Relaxed structures: MoSi4C5

In MoSi4C5, every Mo atom was replaced by Nb or Ta. Each began in the structure of MoSi4C5, and the atoms and the lattice relaxed within its symmetry.

MoSi4C5 (P3m1), relaxed in LDA (GPAW):
{"group": "P3m1", "cell": {"a": 3.071, "c": 13.014}, "sites": [["C", "1a", 0, 0, 0.5489], ["C", "1a", 0, 0, 0.9341], ["C", "1b", "1/3", "2/3", 0.1643], ["C", "1b", "1/3", "2/3", 0.742], ["C", "1c", "2/3", "1/3", 0.3569], ["Mo", "1b", "1/3", "2/3", 0.0049], ["Si", "1a", 0, 0, 0.4032], ["Si", "1a", 0, 0, 0.7892], ["Si", "1b", "1/3", "2/3", 0.5958], ["Si", "1c", "2/3", "1/3", 0.2107]]}

MoSi4C5 (P3m1), relaxed in OFR2 (VASP):
{"group": "P3m1", "cell": {"a": 3.099, "c": 13.137}, "sites": [["C", "1a", 0, 0, 0.549], ["C", "1a", 0, 0, 0.9334], ["C", "1b", "1/3", "2/3", 0.165], ["C", "1b", "1/3", "2/3", 0.7418], ["C", "1c", "2/3", "1/3", 0.3573], ["Mo", "1b", "1/3", "2/3", 0.0044], ["Si", "1a", 0, 0, 0.4034], ["Si", "1a", 0, 0, 0.7889], ["Si", "1b", "1/3", "2/3", 0.5957], ["Si", "1c", "2/3", "1/3", 0.2111]]}

MoSi4C5 (P3m1), relaxed in r2SCAN+SOC (our DFT code):
{"group": "P3m1", "cell": {"a": 3.095, "c": 13.099}, "sites": [["C", "1a", 0, 0, 0.5491], ["C", "1a", 0, 0, 0.9332], ["C", "1b", "1/3", "2/3", 0.1655], ["C", "1b", "1/3", "2/3", 0.7419], ["C", "1c", "2/3", "1/3", 0.3574], ["Mo", "1b", "1/3", "2/3", 0.004], ["Si", "1a", 0, 0, 0.4034], ["Si", "1a", 0, 0, 0.7886], ["Si", "1b", "1/3", "2/3", 0.5957], ["Si", "1c", "2/3", "1/3", 0.2111]]}

MoSi4C5 (P3m1), relaxed in HSE06 (our DFT code):
{"group": "P3m1", "cell": {"a": 3.087, "c": 13.059}, "sites": [["C", "1a", 0, 0, 0.5493], ["C", "1a", 0, 0, 0.9341], ["C", "1b", "1/3", "2/3", 0.1648], ["C", "1b", "1/3", "2/3", 0.7422], ["C", "1c", "2/3", "1/3", 0.3573], ["Mo", "1b", "1/3", "2/3", 0.004], ["Si", "1a", 0, 0, 0.4032], ["Si", "1a", 0, 0, 0.7887], ["Si", "1b", "1/3", "2/3", 0.5957], ["Si", "1c", "2/3", "1/3", 0.2108]]}

NbSi4C5 (P3m1), relaxed in r2SCAN (our DFT code):
{"group": "P3m1", "cell": {"a": 3.134, "c": 13.101}, "sites": [["C", "1a", 0, 0, 0.5497], ["C", "1a", 0, 0, 0.9309], ["C", "1b", "1/3", "2/3", 0.1679], ["C", "1b", "1/3", "2/3", 0.7419], ["C", "1c", "2/3", "1/3", 0.3585], ["Nb", "1b", "1/3", "2/3", 0.0021], ["Si", "1a", 0, 0, 0.4038], ["Si", "1a", 0, 0, 0.7879], ["Si", "1b", "1/3", "2/3", 0.5955], ["Si", "1c", "2/3", "1/3", 0.2119]]}

NbSi4C5 (P3m1), relaxed in PBEsol (our DFT code):
{"group": "P3m1", "cell": {"a": 3.128, "c": 13.079}, "sites": [["C", "1a", 0, 0, 0.5497], ["C", "1a", 0, 0, 0.9315], ["C", "1b", "1/3", "2/3", 0.1672], ["C", "1b", "1/3", "2/3", 0.7421], ["C", "1c", "2/3", "1/3", 0.3583], ["Nb", "1b", "1/3", "2/3", 0.0026], ["Si", "1a", 0, 0, 0.4036], ["Si", "1a", 0, 0, 0.7879], ["Si", "1b", "1/3", "2/3", 0.5955], ["Si", "1c", "2/3", "1/3", 0.2116]]}

NbSi4C5 (P3m1), relaxed in LDA (GPAW):
{"group": "P3m1", "cell": {"a": 3.109, "c": 12.994}, "sites": [["C", "1a", 0, 0, 0.5497], ["C", "1a", 0, 0, 0.9322], ["C", "1b", "1/3", "2/3", 0.1665], ["C", "1b", "1/3", "2/3", 0.7424], ["C", "1c", "2/3", "1/3", 0.358], ["Nb", "1b", "1/3", "2/3", 0.0026], ["Si", "1a", 0, 0, 0.4034], ["Si", "1a", 0, 0, 0.7884], ["Si", "1b", "1/3", "2/3", 0.5956], ["Si", "1c", "2/3", "1/3", 0.2111]]}

NbSi4C5 (P3m1), relaxed in OFR2 (VASP):
{"group": "P3m1", "cell": {"a": 3.138, "c": 13.125}, "sites": [["C", "1a", 0, 0, 0.5496], ["C", "1a", 0, 0, 0.9315], ["C", "1b", "1/3", "2/3", 0.1671], ["C", "1b", "1/3", "2/3", 0.7421], ["C", "1c", "2/3", "1/3", 0.3583], ["Nb", "1b", "1/3", "2/3", 0.0024], ["Si", "1a", 0, 0, 0.4037], ["Si", "1a", 0, 0, 0.7882], ["Si", "1b", "1/3", "2/3", 0.5955], ["Si", "1c", "2/3", "1/3", 0.2116]]}

NbSi4C5 (P3m1), relaxed in r2SCAN+SOC (our DFT code):
{"group": "P3m1", "cell": {"a": 3.134, "c": 13.101}, "sites": [["C", "1a", 0, 0, 0.5497], ["C", "1a", 0, 0, 0.9309], ["C", "1b", "1/3", "2/3", 0.1679], ["C", "1b", "1/3", "2/3", 0.7419], ["C", "1c", "2/3", "1/3", 0.3585], ["Nb", "1b", "1/3", "2/3", 0.0021], ["Si", "1a", 0, 0, 0.4038], ["Si", "1a", 0, 0, 0.7879], ["Si", "1b", "1/3", "2/3", 0.5955], ["Si", "1c", "2/3", "1/3", 0.2119]]}

NbSi4C5 (P3m1), relaxed in HSE06 (our DFT code):
{"group": "P3m1", "cell": {"a": 3.13, "c": 13.045}, "sites": [["C", "1a", 0, 0, 0.5499], ["C", "1a", 0, 0, 0.932], ["C", "1b", "1/3", "2/3", 0.1671], ["C", "1b", "1/3", "2/3", 0.7424], ["C", "1c", "2/3", "1/3", 0.3583], ["Nb", "1b", "1/3", "2/3", 0.0018], ["Si", "1a", 0, 0, 0.4035], ["Si", "1a", 0, 0, 0.7881], ["Si", "1b", "1/3", "2/3", 0.5955], ["Si", "1c", "2/3", "1/3", 0.2114]]}

TaSi4C5 (P3m1), relaxed in LDA (GPAW):
{"group": "P3m1", "cell": {"a": 3.114, "c": 12.979}, "sites": [["C", "1a", 0, 0, 0.5499], ["C", "1a", 0, 0, 0.9326], ["C", "1b", "1/3", "2/3", 0.1662], ["C", "1b", "1/3", "2/3", 0.7427], ["C", "1c", "2/3", "1/3", 0.358], ["Si", "1a", 0, 0, 0.4032], ["Si", "1a", 0, 0, 0.7885], ["Si", "1b", "1/3", "2/3", 0.5955], ["Si", "1c", "2/3", "1/3", 0.2109], ["Ta", "1b", "1/3", "2/3", 0.0024]]}

TaSi4C5 (P3m1), relaxed in OFR2 (VASP):
{"group": "P3m1", "cell": {"a": 3.142, "c": 13.106}, "sites": [["C", "1a", 0, 0, 0.5498], ["C", "1a", 0, 0, 0.9321], ["C", "1b", "1/3", "2/3", 0.1667], ["C", "1b", "1/3", "2/3", 0.7425], ["C", "1c", "2/3", "1/3", 0.3582], ["Si", "1a", 0, 0, 0.4034], ["Si", "1a", 0, 0, 0.7885], ["Si", "1b", "1/3", "2/3", 0.5955], ["Si", "1c", "2/3", "1/3", 0.2112], ["Ta", "1b", "1/3", "2/3", 0.0023]]}

TaSi4C5 (P3m1), relaxed in r2SCAN+SOC (our DFT code):
{"group": "P3m1", "cell": {"a": 3.136, "c": 13.074}, "sites": [["C", "1a", 0, 0, 0.5498], ["C", "1a", 0, 0, 0.9319], ["C", "1b", "1/3", "2/3", 0.1671], ["C", "1b", "1/3", "2/3", 0.7424], ["C", "1c", "2/3", "1/3", 0.3582], ["Si", "1a", 0, 0, 0.4034], ["Si", "1a", 0, 0, 0.7883], ["Si", "1b", "1/3", "2/3", 0.5955], ["Si", "1c", "2/3", "1/3", 0.2113], ["Ta", "1b", "1/3", "2/3", 0.0022]]}

TaSi4C5 (P3m1), relaxed in HSE06 (our DFT code):
{"group": "P3m1", "cell": {"a": 3.133, "c": 13.042}, "sites": [["C", "1a", 0, 0, 0.5499], ["C", "1a", 0, 0, 0.9322], ["C", "1b", "1/3", "2/3", 0.1671], ["C", "1b", "1/3", "2/3", 0.7424], ["C", "1c", "2/3", "1/3", 0.3583], ["Si", "1a", 0, 0, 0.4034], ["Si", "1a", 0, 0, 0.7881], ["Si", "1b", "1/3", "2/3", 0.5954], ["Si", "1c", "2/3", "1/3", 0.2113], ["Ta", "1b", "1/3", "2/3", 0.0019]]}
